Tetragonal Pb2HfSnO6 from first principles

This crystal was modelled from Sr2HfTiO6 (I4/m; itself made from SrTiO3 by substitution) by replacing Sr by Pb, then replacing Ti by Sn.

PBEsol: plane-wave DFT (VASP), gave the structure
MACE-MPA-0: machine-learned potential, relaxed for itself
r2SCAN+rVV10: meta-GGA DFT (VASP), at the PBEsol geometry

Computing times, on virtual CPUs of a shared server
Method | k-points | One run
PBEsol (VASP) | 8×8×8 | 3.3 min on 2 CPUs
r2SCAN+rVV10 (VASP) | 8×8×8 | 6.5 min on 2 CPUs
MACE-MPA-0 | n/a | under 1 s on 1 CPU
One run is the wall time to compute the 10-atom cell from scratch, at fixed geometry with those k-points, plus any analysis of its bands, orbitals and charges, which differs between methods.

A machine-learned potential finds that this structure, once disturbed, distorts and gains at least 6 meV per atom. Spin-orbit coupling is left out of the properties listed below, though the crystal holds Pb.

The crystal is tetragonal (I4/m). Its primitive cell in extended XYZ format, in Å:
10
Lattice="2.8643 -2.8643 4.1273 -2.8643 2.8643 4.1273 -2.8643 -2.8643 -4.1273" pbc="T T T"
O 1.155 -1.708 4.127
O -1.156 -1.709 0
O -1.708 -1.155 4.127
O -4.02 -1.156 0
O 0 0 6.193
O 0 0 2.062
Sn 0 0 4.127
Pb 0 -2.864 2.064
Pb -2.864 0 2.064
Hf 0 0 0

Property | Method and value
Band gap (eV) | PBEsol gives 2.30, r2SCAN+rVV10 gives 2.78
Formation energy (eV/atom) | PBEsol gives −2.089, MACE-MPA-0 gives −2.138
Volume per atom (Å³) | PBEsol gives 13.54, MACE-MPA-0 gives 14.05

In PBEsol the gap is indirect; the valence edge is mainly O p and Pb s; the conduction edge is mainly Pb p.

At 0 K, MACE-MPA-0 finds it unstable, with imaginary vibration at the zone centre (down to 79i cm⁻¹).